Relaxed structures: SnSi2Ge3

One point defect at a time was put into SnSi2Ge3: Si vacancy (site 2 of 2); Ge vacancy (next to 4 Si); Sn vacancy. The perfect cell has 24 atoms. Its lattice was held, and the atoms relaxed.

A neutral Si vacancy (site 2 of 2) in SnSi2Ge3 (P3m1), 24-atom cell, relaxed in PBE (VASP):
{"group": "P3m1", "cell": {"a": 8.198, "c": 10.083}, "sites": [["Ge", "1a", 0, 0, 0.4538], ["Ge", "1b", "1/3", "2/3", 0.7345], ["Ge", "1c", "2/3", "1/3", 0.0991], ["Ge", "3d", 0.0024, 0.5012, 0.4156], ["Ge", "3d", 0.1629, 0.3259, 0.107], ["Ge", "3d", 0.3256, 0.1628, 0.7197], ["Si", "1c", "2/3", "1/3", 0.3405], ["Si", "3d", 0.1627, 0.3254, 0.3484], ["Si", "3d", 0.5001, 0.0001, 0.6572], ["Sn", "1b", "1/3", "2/3", 0.006], ["Sn", "3d", 0.331, 0.1655, 0.9881]]}

A neutral Ge vacancy (next to 4 Si) in SnSi2Ge3 (P3m1), 24-atom cell, relaxed in PBE (VASP):
{"group": "P3m1", "cell": {"a": 8.198, "c": 10.083}, "sites": [["Ge", "1b", "1/3", "2/3", 0.7458], ["Ge", "1c", "2/3", "1/3", 0.1096], ["Ge", "3d", 0.0016, 0.5008, 0.4275], ["Ge", "3d", 0.1627, 0.3254, 0.1179], ["Ge", "3d", 0.3228, 0.1614, 0.7296], ["Si", "1a", 0, 0, 0.453], ["Si", "1c", "2/3", "1/3", 0.3514], ["Si", "3d", 0.161, 0.322, 0.3598], ["Si", "3d", 0.5003, 0.0005, 0.6691], ["Sn", "1b", "1/3", "2/3", 0.0174], ["Sn", "3d", 0.3307, 0.1654, 0.9982]]}

A neutral Sn vacancy in SnSi2Ge3 (P3m1), 24-atom cell, relaxed in PBE (VASP):
{"group": "P3m1", "cell": {"a": 8.198, "c": 10.083}, "sites": [["Ge", "1a", 0, 0, 0.7116], ["Ge", "1b", "1/3", "2/3", 0.1039], ["Ge", "1c", "2/3", "1/3", 0.4053], ["Ge", "3d", 0.1644, 0.3289, 0.419], ["Ge", "3d", 0.2508, 0.1254, 0.0926], ["Ge", "3d", 0.5026, 0.0052, 0.7411], ["Si", "1b", "1/3", "2/3", 0.3447], ["Si", "1c", "2/3", "1/3", 0.6511], ["Si", "3d", 0.1694, 0.3389, 0.6638], ["Si", "3d", 0.3283, 0.1641, 0.3329], ["Sn", "3d", 0.5102, 0.0204, 0.012]]}
